Relaxed structures: Si2CSn

Hydrostatic pressure was applied to Si2CSn. The atoms and the lattice relaxed at each pressure.

Si2CSn (R3m), at 2 GPa, relaxed in rev-vdW-DF2 (VASP):
{"group": "R3m", "cell": {"a": 3.067, "c": 24.347}, "sites": [["C", "3a", 0, 0, 0.3749], ["Si", "3a", 0, 0, 0.2964], ["Si", "3a", 0, 0, 0.7334], ["Sn", "3a", 0, 0, 0.8453]]}

Si2CSn (R3m), at 4 GPa, relaxed in rev-vdW-DF2 (VASP):
{"group": "R3m", "cell": {"a": 3.05, "c": 24.002}, "sites": [["C", "3a", 0, 0, 0.3747], ["Si", "3a", 0, 0, 0.2953], ["Si", "3a", 0, 0, 0.7336], ["Sn", "3a", 0, 0, 0.8463]]}

Si2CSn (R3m), at 8 GPa, relaxed in rev-vdW-DF2 (VASP):
{"group": "R3m", "cell": {"a": 3.018, "c": 23.547}, "sites": [["C", "3a", 0, 0, 0.6255], ["Si", "3a", 0, 0, 0.266], ["Si", "3a", 0, 0, 0.7059], ["Sn", "3a", 0, 0, 0.1525]]}
